Relaxed structures: Cd3In

The amount of Zn in strained Cd3In was varied, by putting it in place of one In atom in cells of 32 and 16 atoms. In each cell the atoms and the lattice normal to the strained plane relaxed.

Cd3In (P4/mmm), under +0.8% of biaxial strain in the (001) plane, relaxed in PBEsol (VASP):
{"group": "P4/mmm", "cell": {"a": 4.482, "c": 4.406}, "sites": [["Cd", "1c", 0.5, 0.5, 0], ["Cd", "2e", 0, 0.5, 0.5], ["In", "1a", 0, 0, 0]]}

Cd3In (P4/mmm), under +0.8% of biaxial strain in the (001) plane, relaxed in r2SCAN+D3(BJ) (GPAW):
{"group": "P4/mmm", "cell": {"a": 4.482, "c": 4.402}, "sites": [["Cd", "1c", 0.5, 0.5, 0], ["Cd", "2e", 0, 0.5, 0.5], ["In", "1a", 0, 0, 0]]}

Zn substituting for In in Cd3In (P4/mmm), under +0.8% of biaxial strain in the (001) plane, 12.5% Zn, relaxed in PBEsol (VASP):
{"group": "I4/mmm", "cell": {"a": 8.964, "c": 17.474}, "sites": [["Cd", "8f", 0.25, 0.25, 0.25], ["Cd", "8h", 0.2443, 0.2443, 0], ["Cd", "16n", 0, 0.2423, 0.1222], ["Cd", "16n", 0, 0.2526, 0.3758], ["In", "2b", 0, 0, 0.5], ["In", "4c", 0, 0.5, 0], ["In", "4d", 0, 0.5, 0.25], ["In", "4e", 0, 0, 0.2529], ["Zn", "2a", 0, 0, 0]]}

Zn substituting for In in Cd3In (P4/mmm), under +0.8% of biaxial strain in the (001) plane, 25% Zn, relaxed in PBEsol (VASP):
{"group": "I4/mmm", "cell": {"a": 8.964, "c": 8.677}, "sites": [["Cd", "8h", 0.2462, 0.2462, 0], ["Cd", "16n", 0, 0.2447, 0.2446], ["In", "2b", 0, 0, 0.5], ["In", "4c", 0, 0.5, 0], ["Zn", "2a", 0, 0, 0]]}

Zn substituting for In in Cd3In (P4/mmm), under +0.8% of biaxial strain in the (001) plane, 25% Zn, relaxed in r2SCAN+D3(BJ) (GPAW):
{"group": "I4/mmm", "cell": {"a": 8.964, "c": 8.666}, "sites": [["Cd", "8h", 0.2464, 0.2464, 0], ["Cd", "16n", 0, 0.2446, 0.2444], ["In", "2b", 0, 0, 0.5], ["In", "4c", 0, 0.5, 0], ["Zn", "2a", 0, 0, 0]]}
